BaSrZnO3 (Imm2)

This crystal was modelled from BaSrCuO3 (Imm2; itself made from Sr2CuO3 by substitution) by replacing Cu by Zn.

How was it computed?
We optimised the atoms and lattice with plane-wave PBEsol in VASP, keeping the symmetry. For comparison we relaxed it with the machine-learned potential CHGNet 0.3.0.

Computing times, on virtual CPUs of a shared server
Method | k-points | One run
PBEsol (VASP) | 10×10×10 | 2.6 min on 2 CPUs
CHGNet 0.3.0 | n/a | under 1 s on 1 CPU
One run is the wall time to compute the 6-atom cell from scratch, at fixed geometry with those k-points, plus any analysis of its bands, orbitals and charges, which differs between methods.

A machine-learned potential finds that this structure, once disturbed, distorts and gains at least 10 meV per atom.

Where are the atoms?
The crystal is orthorhombic (Imm2). Its primitive cell in POSCAR format:
BaSrZnO3
1.0
-3.6075 0 0
0 -4.146 0
1.8038 2.073 6.499
O Zn Sr Ba
3 1 1 1
Direct
0.9933 0.9933 0.9866
0.8484 0.3484 0.6969
0.155 0.655 0.31
0.0002 0.5002 0.0003
0.3538 0.8538 0.7076
0.6493 0.1493 0.2986

Ba has 7 O at 2.59 to 2.75 Å; Sr has 7 O at 2.56 to 2.75 Å; Zn has 4 O at 1.97 to 2.07 Å.

What does the calculation predict?
Method | Band gap (eV) | Formation energy (eV/atom) | Volume per atom (Å³)
PBEsol | 0.96 | −2.213 | 16.20
CHGNet 0.3.0 | n/a | n/a | 16.83

In PBEsol the gap is direct; the valence edge is mainly O p; the conduction edge is mainly Zn p and Ba d.

What is known of its stability?
At 0 K, CHGNet 0.3.0 finds it unstable, with imaginary vibration at the zone centre (down to 35i cm⁻¹).